Relaxed structures: TaNb3N4

The Nb and Ta atoms of TaNb3N4 were arranged in different patterns on the sites that they share. All patterns used one cell of 16 atoms with 8 of these sites, and the atoms and the lattice relaxed.

TaNb3N4 (C2), C2 order with 50% unlike pairs, relaxed in PBEsol (VASP):
{"group": "C2", "cell": {"a": 6.428, "b": 5.079, "c": 5.863, "beta": 117.13}, "sites": [["N", "4c", 0.2493, 0.5821, 0.373], ["N", "4c", 0.2498, 0.5846, 0.8765], ["Nb", "2b", 0, 0.4156, 0.5], ["Nb", "4c", 0.001, 0.917, 0.2506], ["Ta", "2a", 0, 0.417, 0]]}

TaNb3N4 (C2), C2 order with 44% unlike pairs, relaxed in PBEsol (VASP):
{"group": "C2", "cell": {"a": 10.491, "b": 5.079, "c": 6.428, "beta": 95.91}, "sites": [["N", "2a", 0, 0.6416, 0], ["N", "2b", 0, 0.1475, 0.5], ["N", "4c", 0.1235, 0.6414, 0.6233], ["N", "4c", 0.1248, 0.1454, 0.1255], ["N", "4c", 0.2489, 0.6421, 0.2495], ["Nb", "4c", 0.0627, 0.9773, 0.8127], ["Nb", "4c", 0.1874, 0.9766, 0.4377], ["Nb", "4c", 0.1879, 0.4761, 0.9366], ["Ta", "4c", 0.0626, 0.4767, 0.3117]]}

TaNb3N4 (C2), C2 order with 38% unlike pairs, relaxed in PBEsol (VASP):
{"group": "C2", "cell": {"a": 10.491, "b": 5.079, "c": 6.428, "beta": 95.92}, "sites": [["N", "2a", 0, 0.3931, 0], ["N", "2b", 0, 0.891, 0.5], ["N", "4c", 0.1255, 0.8923, 0.1263], ["N", "4c", 0.1262, 0.3944, 0.625], ["N", "4c", 0.2496, 0.8946, 0.7482], ["Nb", "4c", 0.062, 0.2266, 0.3124], ["Nb", "4c", 0.0627, 0.726, 0.8133], ["Nb", "4c", 0.1874, 0.2267, 0.9383], ["Ta", "4c", 0.1873, 0.7274, 0.4374]]}
